Relaxed structures: In4Cl3Br

Hydrostatic pressure was applied to In4Cl3Br. The atoms and the lattice relaxed at each pressure.

In4Cl3Br (P4/mmm), at 1.5 GPa, relaxed in PBEsol (VASP):
{"group": "P4/mmm", "cell": {"a": 3.72, "c": 14.773}, "sites": [["Br", "1c", 0.5, 0.5, 0], ["Cl", "1d", 0.5, 0.5, 0.5], ["Cl", "2h", 0.5, 0.5, 0.2554], ["In", "2g", 0, 0, 0.1335], ["In", "2g", 0, 0, 0.3777]]}

In4Cl3Br (P4/mmm), at 3 GPa, relaxed in PBEsol (VASP):
{"group": "P4/mmm", "cell": {"a": 3.675, "c": 14.58}, "sites": [["Br", "1c", 0.5, 0.5, 0], ["Cl", "1d", 0.5, 0.5, 0.5], ["Cl", "2h", 0.5, 0.5, 0.2555], ["In", "2g", 0, 0, 0.1337], ["In", "2g", 0, 0, 0.3778]]}

In4Cl3Br (P4/mmm), at 4.5 GPa, relaxed in PBEsol (VASP):
{"group": "P4/mmm", "cell": {"a": 3.636, "c": 14.42}, "sites": [["Br", "1c", 0.5, 0.5, 0], ["Cl", "1d", 0.5, 0.5, 0.5], ["Cl", "2h", 0.5, 0.5, 0.2556], ["In", "2g", 0, 0, 0.1338], ["In", "2g", 0, 0, 0.3779]]}
